Crystal record: Sc7InN8 (C2/m)

The starting structure is that of ScN (Fm-3m), with 1/8 of the Sc replaced by In in one ordered arrangement.

Method
The DFT code relaxed the cell in PBE, with the DFT code's soft PAW datasets, plane waves to 420 eV, Gaussian smearing of 0.02 eV. That geometry also served for the hybrid r2SCAN0. A copy was also relaxed with the machine-learned potential PET-OMat-S.

Computing times, on virtual CPUs of a shared Intel Xeon (Granite Rapids) server
Method | k-points | One run
PBE | 9×9×3 | 3.3 min on 1 CPU
r2SCAN | 9×9×3 | 91 s on 1 CPU
r2SCAN0 | 5×5×2 | 4.4 min on 4 CPUs
PET-OMat-S | n/a | under 1 s on 1 CPU
One run is the wall time to compute the 16-atom cell from scratch, at fixed geometry with those k-points, plus any analysis of its bands, orbitals and charges, which differs between methods.

The r2SCAN0 k-mesh misses a band edge, which was reached by a step of 0.15 eV along the PBE bands.

Structure
The crystal is monoclinic (C2/m). Its primitive cell in extended XYZ format, in Å:
16
Lattice="5.3108 -1.6061 0.0059 5.3108 1.6061 0.0059 -1.9191 0 10.9485" pbc="T T T"
N 0.954 0 2.044
N 8.671 0 3.36
N 5.869 0 4.756
N 2.833 0 6.204
N 0.031 0 7.6
N 7.749 0 8.916
N 4.839 0 10.279
N 3.864 0 0.681
Sc 0 0 0
Sc 7.721 0 1.366
Sc 4.824 0 2.718
Sc 1.928 0 4.09
Sc 6.775 0 6.87
Sc 3.878 0 8.242
Sc 0.982 0 9.594
In -0.96 0 5.474

Sc has 6 N at 2.21 to 2.30 Å; In has 6 N at 2.33 to 2.35 Å.

Properties
Band gap (eV): PBE gives 0.39, r2SCAN0 gives 2.33
Formation energy (eV/atom): PBE gives −1.603, PET-OMat-S gives −1.681
Volume per atom (Å³): PBE gives 11.68, PET-OMat-S gives 11.71
Bulk modulus (GPa): PET-OMat-S gives 189
Harmonic-mean electron mass (m_e): PBE gives 0.328
Harmonic-mean hole mass (m_e): PBE gives 0.46

In PBE the gap is indirect; the valence edge is mainly N p; the conduction edge is mainly Sc d.

Stability
At 0 K, PET-OMat-S finds no imaginary vibration in a supercell of 64 atoms.